Ca3La3AlGa2Si3 (C2)

Ca3La3AlGa2Si3 was built from CaLaGaSi (Amm2) by replacing 33.3% of the Ga by Al in an ordered pattern.

Method
Structure relaxed by r2SCAN in our DFT code. Relaxed separately: the hybrid HSE06 (our DFT code), PBEsol (our DFT code) and the machine-learned potential PET-OMat-S.

Computing times, on virtual CPUs of a shared AMD EPYC server
Method | k-points | One run
r2SCAN (our DFT code) | 5×5×5 | 2.7 min on 1 CPU
PBEsol (our DFT code) | 5×5×5 | 95 s on 1 CPU
TASK (VASP) | 5×5×5 | not given
HSE06 (our DFT code) | 5×5×5 | 1.9 min on 6 CPUs
PET-OMat-S | n/a | under 1 s on 1 CPU
One run is the wall time to compute the 12-atom cell from scratch, at fixed geometry with those k-points, plus any analysis of its bands, orbitals and charges, which differs between methods.

HSE06 tends to make a metal's bands too wide and its moments too large, so a GGA is often nearer to measurement. The density of states is a broadened average over interpolated bands, and can be 20% or more from the value at the Fermi level itself.

Structure
Monoclinic, C2 (No. 5), with a = 9.395 Å, b = 11.218 Å, c = 6.143 Å, β = 102.8°
Si 4c (0.166, 0.4593, 0.332), 2a (0, 0.9610, 0)
Ca 4c (0.164, 0.1661, 0.332), 2a (0, 0.6666, 0)
Al 2b (0, 0.5950, 1/2)
Ga 4c (0.332, 0.5985, 0.166)
La 2b (0, 0.8919, 1/2), 4c (0.331, 0.8880, 0.165)

Stability
At 0 K, r2SCAN finds no imaginary vibration at the zone centre.

Properties
Property | r2SCAN | HSE06 | PBEsol | PET-OMat-S
Formation energy (eV/atom) | −0.659 | −0.643 | −0.597 | −0.580
Volume per atom (Å³) | 26.31 | 26.32 | 25.33 | 26.36
Bulk modulus (GPa) | n/a | n/a | 56 | 52
Density of states within 0.4 eV of E_F (states/eV per atom) | 0.48 | 0.38 | 0.58 | n/a
Shear modulus (GPa) | n/a | n/a | 35 | 31
Debye temperature from elasticity (K) | n/a | n/a | 319 | 302

It has no band gap in r2SCAN. It has none in HSE06 either. MS2 in the program GPAW has no result, as it didn't converge within the allowed steps.